Relaxed structures: BaRuIrGe2

In BaRuIrGe2, every Ir atom was replaced by Ni, Cu or Zn. Each began in the structure of BaRuIrGe2, and the atoms and the lattice relaxed within its symmetry.

BaRuIrGe2 (I-4m2), relaxed in LDA (VASP):
{"group": "I-4m2", "cell": {"a": 4.25, "c": 10.948}, "sites": [["Ba", "2a", 0, 0, 0], ["Ge", "4e", 0, 0, 0.358], ["Ir", "2d", 0, 0.5, 0.75], ["Ru", "2c", 0, 0.5, 0.25]]}

BaRuIrGe2 (I-4m2), relaxed in r2SCAN-L (VASP):
{"group": "I-4m2", "cell": {"a": 4.318, "c": 11.394}, "sites": [["Ba", "2a", 0, 0, 0], ["Ge", "4e", 0, 0, 0.3527], ["Ir", "2d", 0, 0.5, 0.75], ["Ru", "2c", 0, 0.5, 0.25]]}

BaRuIrGe2 (I-4m2), relaxed in revTPSS (VASP):
{"group": "I-4m2", "cell": {"a": 4.274, "c": 11.108}, "sites": [["Ba", "2a", 0, 0, 0], ["Ge", "4e", 0, 0, 0.3566], ["Ir", "2d", 0, 0.5, 0.75], ["Ru", "2c", 0, 0.5, 0.25]]}

BaRuIrGe2 (I-4m2), relaxed in HSE06 (our DFT code):
{"group": "I-4m2", "cell": {"a": 4.297, "c": 11.24}, "sites": [["Ba", "2a", 0, 0, 0], ["Ge", "4e", 0, 0, 0.3505], ["Ir", "2d", 0, 0.5, 0.75], ["Ru", "2c", 0, 0.5, 0.25]]}

BaRuNiGe2 (I-4m2), relaxed in LDA (VASP):
{"group": "I-4m2", "cell": {"a": 4.015, "c": 12.103}, "sites": [["Ba", "2a", 0, 0, 0], ["Ge", "4e", 0, 0, 0.3542], ["Ni", "2d", 0, 0.5, 0.75], ["Ru", "2c", 0, 0.5, 0.25]]}

BaRuNiGe2 (I-4m2), relaxed in revTPSS (VASP):
{"group": "I-4m2", "cell": {"a": 4.045, "c": 12.284}, "sites": [["Ba", "2a", 0, 0, 0], ["Ge", "4e", 0, 0, 0.3536], ["Ni", "2d", 0, 0.5, 0.75], ["Ru", "2c", 0, 0.5, 0.25]]}

BaRuCuGe2 (I-4m2), relaxed in PBEsol (our DFT code):
{"group": "I-4m2", "cell": {"a": 4.0, "c": 12.794}, "sites": [["Ba", "2a", 0, 0, 0], ["Cu", "2d", 0, 0.5, 0.75], ["Ge", "4e", 0, 0, 0.3565], ["Ru", "2c", 0, 0.5, 0.25]]}

BaRuCuGe2 (I-4m2), relaxed in LDA (VASP):
{"group": "I-4m2", "cell": {"a": 3.964, "c": 12.743}, "sites": [["Ba", "2a", 0, 0, 0], ["Cu", "2d", 0, 0.5, 0.75], ["Ge", "4e", 0, 0, 0.3572], ["Ru", "2c", 0, 0.5, 0.25]]}

BaRuCuGe2 (I-4m2), relaxed in revTPSS (VASP):
{"group": "I-4m2", "cell": {"a": 3.995, "c": 12.974}, "sites": [["Ba", "2a", 0, 0, 0], ["Cu", "2d", 0, 0.5, 0.75], ["Ge", "4e", 0, 0, 0.3565], ["Ru", "2c", 0, 0.5, 0.25]]}

BaRuCuGe2 (I-4m2), relaxed in HSE06 (our DFT code):
{"group": "I-4m2", "cell": {"a": 4.045, "c": 12.99}, "sites": [["Ba", "2a", 0, 0, 0], ["Cu", "2d", 0, 0.5, 0.75], ["Ge", "4e", 0, 0, 0.3527], ["Ru", "2c", 0, 0.5, 0.25]]}

BaRuZnGe2 (I-4m2), relaxed in PBEsol (our DFT code):
{"group": "I-4m2", "cell": {"a": 4.111, "c": 12.364}, "sites": [["Ba", "2a", 0, 0, 0], ["Ge", "4e", 0, 0, 0.3612], ["Ru", "2c", 0, 0.5, 0.25], ["Zn", "2d", 0, 0.5, 0.75]]}

BaRuZnGe2 (I-4m2), relaxed in LDA (VASP):
{"group": "I-4m2", "cell": {"a": 4.081, "c": 12.262}, "sites": [["Ba", "2a", 0, 0, 0], ["Ge", "4e", 0, 0, 0.3618], ["Ru", "2c", 0, 0.5, 0.25], ["Zn", "2d", 0, 0.5, 0.75]]}

BaRuZnGe2 (I-4m2), relaxed in r2SCAN-L (VASP):
{"group": "I-4m2", "cell": {"a": 4.137, "c": 12.875}, "sites": [["Ba", "2a", 0, 0, 0], ["Ge", "4e", 0, 0, 0.358], ["Ru", "2c", 0, 0.5, 0.25], ["Zn", "2d", 0, 0.5, 0.75]]}

BaRuZnGe2 (I-4m2), relaxed in revTPSS (VASP):
{"group": "I-4m2", "cell": {"a": 4.116, "c": 12.444}, "sites": [["Ba", "2a", 0, 0, 0], ["Ge", "4e", 0, 0, 0.361], ["Ru", "2c", 0, 0.5, 0.25], ["Zn", "2d", 0, 0.5, 0.75]]}

BaRuZnGe2 (I-4m2), relaxed in HSE06 (our DFT code):
{"group": "I-4m2", "cell": {"a": 4.14, "c": 12.627}, "sites": [["Ba", "2a", 0, 0, 0], ["Ge", "4e", 0, 0, 0.358], ["Ru", "2c", 0, 0.5, 0.25], ["Zn", "2d", 0, 0.5, 0.75]]}
